Relaxed structures: Zr5C3Si2

Hydrostatic pressure was applied to Zr5C3Si2. The atoms and the lattice relaxed at each pressure.

Zr5C3Si2 (started in R-3m), at 3 GPa, relaxed in LDA:
{"group": "C2/m", "cell": {"a": 5.649, "b": 3.262, "c": 16.077, "beta": 96.7}, "sites": [["C", "2a", 0, 0, 0], ["C", "4i", 0.1381, 0, 0.4139], ["Si", "4i", 0.0969, 0.5, 0.7911], ["Zr", "2d", 0, 0.5, 0.5], ["Zr", "4i", 0.1928, 0.5, 0.0792], ["Zr", "4i", 0.2202, 0, 0.6617]]}

Zr5C3Si2 (started in R-3m), at 6 GPa, relaxed in LDA:
{"group": "C2/m", "cell": {"a": 5.62, "b": 3.245, "c": 16.0, "beta": 96.7}, "sites": [["C", "2a", 0, 0, 0], ["C", "4i", 0.138, 0, 0.4138], ["Si", "4i", 0.097, 0.5, 0.7912], ["Zr", "2d", 0, 0.5, 0.5], ["Zr", "4i", 0.193, 0.5, 0.0795], ["Zr", "4i", 0.2203, 0, 0.6622]]}

Zr5C3Si2 (started in R-3m), at 12 GPa, relaxed in LDA:
{"group": "C2/m", "cell": {"a": 5.566, "b": 3.213, "c": 15.864, "beta": 96.7}, "sites": [["C", "2a", 0, 0, 0], ["C", "4i", 0.1379, 0, 0.4136], ["Si", "4i", 0.097, 0.5, 0.7913], ["Zr", "2d", 0, 0.5, 0.5], ["Zr", "4i", 0.1932, 0.5, 0.08], ["Zr", "4i", 0.2207, 0, 0.6631]]}
